Y2Ga2AlAs5 (R3m)

Y2Ga2AlAs5 was derived from In2Ga2AlN5 (R3m; itself made from InN by substitution) by replacing In by Y, then replacing N by As.

Structure relaxed by HSE06 in a DFT program. Relaxed separately: r2SCAN, the machine-learned potential PET-MAD-S 1.6 and the hybrid LC-ωPBE.

Computing times, on virtual CPUs of a shared Intel Xeon server
Method | k-points | One run
HSE06 | 4×4×4 | 6.4 min on 2 CPUs
r2SCAN | 8×8×8 | 2.8 min on 4 CPUs
LC-ωPBE | 4×4×4 | 5.4 min on 8 CPUs
PET-MAD-S 1.6 | n/a | under 1 s on 1 CPU
One run is the wall time to compute the 10-atom cell from scratch, at fixed geometry with those k-points, plus any analysis of its bands, orbitals and charges, which differs between methods. Semilocal runs correct the energies, forces and stresses of HSE06 and LC-ωPBE for a coarse k-mesh, and a single run's time leaves them out.

A machine-learned potential finds that this structure, once disturbed, distorts and gains at least 100 meV per atom. LC-ωPBE is a long-range-corrected hybrid that was made for molecules, and leaves out a solid's screening. LC-ωPBE typically makes a semiconductor's gap 4.5 eV too wide. The HSE06 k-mesh is coarse, which can put its gap about 0.05 eV off.

The crystal is trigonal, R3m (No. 160, hexagonal axes), with a = 4.167 Å, c = 53.930 Å. Its sites are As 3a (0, 0, 0.0495), 3a (0, 0, 0.4427), 3a (0, 0, 0.8524), 3a (0, 0, 0.2464), 3a (0, 0, 0.6560); Al 3a (0, 0, 0.0037); Ga 3a (0, 0, 0.3968), 3a (0, 0, 0.2006); Y 3a (0, 0, 0.7991), 3a (0, 0, 0.6028). Y has 4 As at 2.71 to 2.87 Å; Al has 4 As at 2.47 to 2.53 Å; Ga has 4 As at 2.47 to 2.54 Å.

Property | HSE06 | r2SCAN | PET-MAD-S 1.6 | LC-ωPBE
Band gap (eV) | 1.25 | 0.95 | n/a | 5.67
Formation energy (eV/atom) | −0.682 | −0.693 | −0.682 | n/a
Volume per atom (Å³) | 27.03 | 26.91 | 27.08 | 26.04
Harmonic-mean electron mass (m_e) | n/a | 0.093 | n/a | n/a
Harmonic-mean hole mass (m_e) | n/a | 0.29 | n/a | n/a
Highest TO phonon at Γ (cm⁻¹) | 360 | 355 | 361 | n/a

In HSE06 the gap is direct. PBEsol in a DFT program disagrees on the formation energy, giving −0.488 eV/atom.

At 0 K, HSE06 finds a vibration that is very soft or unstable.